Relaxed structures: BiSbTe3

In BiSbTe3, a fraction x of the Sb atoms was replaced by Ga. Every composition used one cell of 10 atoms with 2 of these sites, and the atoms and the lattice relaxed.

BiSbTe3 (C2/m), relaxed in r2SCAN (VASP):
{"group": "C2/m", "cell": {"a": 19.181, "b": 4.365, "c": 8.476, "beta": 97.07}, "sites": [["Bi", "4i", 0.0423, 0.5, 0.8257], ["Sb", "4i", 0.0451, 0, 0.3446], ["Te", "4i", 0.1454, 0, 0.1202], ["Te", "4i", 0.1504, 0.5, 0.6069], ["Te", "4i", 0.2499, 0, 0.7473]]}

BiSbTe3 (C2/m), relaxed in PBEsol (VASP) (doubtful: it relaxed to a cell whose proportions differ from the given one's by over 8%):
{"group": "C2/m", "cell": {"a": 19.212, "b": 4.335, "c": 7.813, "beta": 97.58}, "sites": [["Bi", "4i", 0.0451, 0.5, 0.8331], ["Sb", "4i", 0.0472, 0, 0.3455], ["Te", "4i", 0.1476, 0, 0.0973], ["Te", "4i", 0.1506, 0.5, 0.5851], ["Te", "4i", 0.2491, 0, 0.7483]]}

Bi2GaSbTe6 (Cm), relaxed in r2SCAN (VASP):
{"group": "Cm", "cell": {"a": 18.727, "b": 4.346, "c": 8.338, "beta": 99.24}, "sites": [["Bi", "2a", 0.1158, 0.5, 0.2208], ["Bi", "2a", 0.1882, 0.5, 0.8505], ["Ga", "2a", 0.1072, 0, 0.7056], ["Sb", "2a", 0.2049, 0, 0.4044], ["Te", "2a", 0.0159, 0, 0.9248], ["Te", "2a", 0.0197, 0.5, 0.4679], ["Te", "2a", 0.3031, 0, 0.1745], ["Te", "2a", 0.3038, 0.5, 0.6579], ["Te", "2a", 0.4082, 0, 0.8055], ["Te", "2a", 0.4083, 0.5, 0.3131]]}

Bi2GaSbTe6 (Cm), relaxed in PBEsol (VASP):
{"group": "Cm", "cell": {"a": 18.701, "b": 4.314, "c": 7.768, "beta": 100.23}, "sites": [["Bi", "2a", 0.1127, 0.5, 0.2195], ["Bi", "2a", 0.1963, 0.5, 0.8662], ["Ga", "2a", 0.1028, 0, 0.6953], ["Sb", "2a", 0.2074, 0, 0.4086], ["Te", "2a", 0.0177, 0.5, 0.4886], ["Te", "2a", 0.0185, 0, 0.9503], ["Te", "2a", 0.2965, 0, 0.1367], ["Te", "2a", 0.3084, 0.5, 0.6408], ["Te", "2a", 0.405, 0.5, 0.3074], ["Te", "2a", 0.4097, 0, 0.8117]]}

BiGaTe3 (C2/m), relaxed in PBEsol (VASP) (doubtful: the result may have an error that comes from the set-up or the analysis):
{"group": "C2/m", "cell": {"a": 19.145, "b": 4.192, "c": 7.575, "beta": 102.82}, "sites": [["Bi", "4i", 0.0393, 0.5, 0.8146], ["Ga", "4i", 0.061, 0, 0.3415], ["Te", "4i", 0.1379, 0.5, 0.5591], ["Te", "4i", 0.1402, 0, 0.0746], ["Te", "4i", 0.246, 0.5, 0.2509]]}
